Relaxed structures: Co5Ag2Cu

Biaxial strain was applied to Co5Ag2Cu in the (0001) plane. Positive strain is tensile. The atoms and the rest of the lattice relaxed, so that the only stress is the imposed one.

Co5Ag2Cu (P3m1), -0.75% biaxial strain in the (0001) plane, spin-polarized, relaxed in PBEsol (VASP):
{"group": "P3m1", "cell": {"a": 2.564, "c": 16.974}, "sites": [["Ag", "1c", "2/3", "1/3", 0.1989], ["Ag", "1c", "2/3", "1/3", 0.9284], ["Co", "1b", "1/3", "2/3", 0.0637], ["Co", "1b", "1/3", "2/3", 0.3352], ["Co", "1b", "1/3", "2/3", 0.5622], ["Co", "1c", "2/3", "1/3", 0.4458], ["Co", "1c", "2/3", "1/3", 0.6731], ["Cu", "1b", "1/3", "2/3", 0.7926]]}

Co5Ag2Cu (P3m1), -1.5% biaxial strain in the (0001) plane, spin-polarized, relaxed in PBEsol (VASP):
{"group": "P3m1", "cell": {"a": 2.545, "c": 17.063}, "sites": [["Ag", "1c", "2/3", "1/3", 0.199], ["Ag", "1c", "2/3", "1/3", 0.9285], ["Co", "1b", "1/3", "2/3", 0.0638], ["Co", "1b", "1/3", "2/3", 0.3353], ["Co", "1b", "1/3", "2/3", 0.5621], ["Co", "1c", "2/3", "1/3", 0.4459], ["Co", "1c", "2/3", "1/3", 0.673], ["Cu", "1b", "1/3", "2/3", 0.7925]]}

Co5Ag2Cu (P3m1), -2.25% biaxial strain in the (0001) plane, spin-polarized, relaxed in PBEsol (VASP):
{"group": "P3m1", "cell": {"a": 2.525, "c": 17.152}, "sites": [["Ag", "1c", "2/3", "1/3", 0.1991], ["Ag", "1c", "2/3", "1/3", 0.9285], ["Co", "1b", "1/3", "2/3", 0.0639], ["Co", "1b", "1/3", "2/3", 0.3354], ["Co", "1b", "1/3", "2/3", 0.5621], ["Co", "1c", "2/3", "1/3", 0.4459], ["Co", "1c", "2/3", "1/3", 0.6729], ["Cu", "1b", "1/3", "2/3", 0.7924]]}

Co5Ag2Cu (P3m1), -2.25% biaxial strain in the (0001) plane, other dimensions held, spin-polarized, relaxed in PBEsol (VASP):
{"group": "P3m1", "cell": {"a": 2.525, "c": 16.885}, "sites": [["Ag", "1c", "2/3", "1/3", 0.1986], ["Ag", "1c", "2/3", "1/3", 0.9287], ["Co", "1b", "1/3", "2/3", 0.0637], ["Co", "1b", "1/3", "2/3", 0.3345], ["Co", "1b", "1/3", "2/3", 0.5621], ["Co", "1c", "2/3", "1/3", 0.4457], ["Co", "1c", "2/3", "1/3", 0.6735], ["Cu", "1b", "1/3", "2/3", 0.7931]]}
